Relaxed structures: SrCu7O12

In SrCu7O12, one Cu atom in 14 (4-fold site) was replaced by Fe, Ni or Zn. All runs used one cell of 40 atoms, in which the atoms and the lattice relaxed.

Fe substituting for Cu (4-fold site) in SrCu7O12 (Im-3), 1 in 14, spin-polarized, relaxed in r2SCAN:
{"group": "Pmm2", "cell": {"a": 7.261, "b": 7.304, "c": 7.232}, "sites": [["Cu", "1a", 0, 0, 0.5039], ["Cu", "1b", 0, 0.5, 0.4996], ["Cu", "1c", 0.5, 0, 0.0007], ["Cu", "1d", 0.5, 0.5, 0.0025], ["Cu", "1d", 0.5, 0.5, 0.4977], ["Cu", "4i", 0.2494, 0.2496, 0.2513], ["Cu", "4i", 0.2524, 0.2545, 0.7496], ["Fe", "1a", 0, 0, 0.9643], ["O", "2e", 0.1744, 0, 0.6905], ["O", "2e", 0.1843, 0, 0.3284], ["O", "2f", 0.3148, 0.5, 0.1778], ["O", "2f", 0.3161, 0.5, 0.8256], ["O", "2g", 0, 0.3249, 0.315], ["O", "2g", 0, 0.3262, 0.6848], ["O", "2h", 0.5, 0.1749, 0.1856], ["O", "2h", 0.5, 0.175, 0.8145], ["O", "4i", 0.174, 0.1833, 0.9981], ["O", "4i", 0.325, 0.3151, 0.5003], ["Sr", "1b", 0, 0.5, 0.0014], ["Sr", "1c", 0.5, 0, 0.5013]]}

Fe substituting for Cu (4-fold site) in SrCu7O12 (Im-3), 1 in 14, spin-polarized, relaxed in PBEsol:
{"group": "Pmm2", "cell": {"a": 7.249, "b": 7.286, "c": 7.222}, "sites": [["Cu", "1a", 0, 0, 0.5047], ["Cu", "1b", 0, 0.5, 0.4992], ["Cu", "1c", 0.5, 0, 0.0002], ["Cu", "1d", 0.5, 0.5, 0.0028], ["Cu", "1d", 0.5, 0.5, 0.4965], ["Cu", "4i", 0.2491, 0.2491, 0.2509], ["Cu", "4i", 0.2524, 0.2545, 0.7497], ["Fe", "1a", 0, 0, 0.965], ["O", "2e", 0.1734, 0, 0.6921], ["O", "2e", 0.1852, 0, 0.33], ["O", "2f", 0.3141, 0.5, 0.1776], ["O", "2f", 0.3153, 0.5, 0.8266], ["O", "2g", 0, 0.3251, 0.3141], ["O", "2g", 0, 0.3266, 0.685], ["O", "2h", 0.5, 0.1743, 0.8134], ["O", "2h", 0.5, 0.1747, 0.1853], ["O", "4i", 0.1731, 0.1821, 0.9982], ["O", "4i", 0.3252, 0.3146, 0.4998], ["Sr", "1b", 0, 0.5, 0.0013], ["Sr", "1c", 0.5, 0, 0.5008]]}

Ni substituting for Cu (4-fold site) in SrCu7O12 (Im-3), 1 in 14, spin-polarized, relaxed in r2SCAN:
{"group": "Pmmm", "cell": {"a": 7.213, "b": 7.259, "c": 7.283}, "sites": [["Cu", "8A", 0.2497, 0.2502, 0.2493], ["Cu", "1b", 0.5, 0, 0], ["Cu", "1d", 0.5, 0, 0.5], ["Cu", "1e", 0, 0.5, 0], ["Cu", "1f", 0.5, 0.5, 0], ["Cu", "1g", 0, 0.5, 0.5], ["Ni", "1c", 0, 0, 0.5], ["O", "4u", 0, 0.1755, 0.3148], ["O", "4v", 0.5, 0.3245, 0.1851], ["O", "4w", 0.3149, 0, 0.1754], ["O", "4x", 0.1852, 0.5, 0.3244], ["O", "4y", 0.1765, 0.3155, 0], ["O", "4z", 0.3202, 0.1812, 0.5], ["Sr", "1a", 0, 0, 0], ["Sr", "1h", 0.5, 0.5, 0.5]]}

Ni substituting for Cu (4-fold site) in SrCu7O12 (Im-3), 1 in 14, spin-polarized, relaxed in PBEsol:
{"group": "Pmmm", "cell": {"a": 7.219, "b": 7.247, "c": 7.262}, "sites": [["Cu", "8A", 0.25, 0.2502, 0.2493], ["Cu", "1b", 0.5, 0, 0], ["Cu", "1d", 0.5, 0, 0.5], ["Cu", "1e", 0, 0.5, 0], ["Cu", "1f", 0.5, 0.5, 0], ["Cu", "1g", 0, 0.5, 0.5], ["Ni", "1c", 0, 0, 0.5], ["O", "4u", 0, 0.1743, 0.3174], ["O", "4v", 0.5, 0.3247, 0.1853], ["O", "4w", 0.3145, 0, 0.1751], ["O", "4x", 0.1854, 0.5, 0.3246], ["O", "4y", 0.1755, 0.3146, 0], ["O", "4z", 0.3216, 0.1822, 0.5], ["Sr", "1a", 0, 0, 0], ["Sr", "1h", 0.5, 0.5, 0.5]]}

Zn substituting for Cu (4-fold site) in SrCu7O12 (Im-3), 1 in 14, relaxed in r2SCAN:
{"group": "Pmmm", "cell": {"a": 7.167, "b": 7.297, "c": 7.335}, "sites": [["Cu", "8A", 0.2494, 0.2516, 0.248], ["Cu", "1b", 0.5, 0, 0], ["Cu", "1d", 0.5, 0, 0.5], ["Cu", "1e", 0, 0.5, 0], ["Cu", "1f", 0.5, 0.5, 0], ["Cu", "1g", 0, 0.5, 0.5], ["O", "4u", 0, 0.1795, 0.3055], ["O", "4v", 0.5, 0.3254, 0.1852], ["O", "4w", 0.3147, 0, 0.1753], ["O", "4x", 0.1856, 0.5, 0.3252], ["O", "4y", 0.1779, 0.3175, 0], ["O", "4z", 0.3193, 0.182, 0.5], ["Sr", "1a", 0, 0, 0], ["Sr", "1h", 0.5, 0.5, 0.5], ["Zn", "1c", 0, 0, 0.5]]}

Zn substituting for Cu (4-fold site) in SrCu7O12 (Im-3), 1 in 14, relaxed in PBEsol:
{"group": "Pmmm", "cell": {"a": 7.162, "b": 7.282, "c": 7.328}, "sites": [["Cu", "8A", 0.2495, 0.2516, 0.248], ["Cu", "1b", 0.5, 0, 0], ["Cu", "1d", 0.5, 0, 0.5], ["Cu", "1e", 0, 0.5, 0], ["Cu", "1f", 0.5, 0.5, 0], ["Cu", "1g", 0, 0.5, 0.5], ["O", "4u", 0, 0.1785, 0.3052], ["O", "4v", 0.5, 0.3259, 0.1857], ["O", "4w", 0.3146, 0, 0.175], ["O", "4x", 0.1862, 0.5, 0.3258], ["O", "4y", 0.1777, 0.3172, 0], ["O", "4z", 0.3192, 0.182, 0.5], ["Sr", "1a", 0, 0, 0], ["Sr", "1h", 0.5, 0.5, 0.5], ["Zn", "1c", 0, 0, 0.5]]}
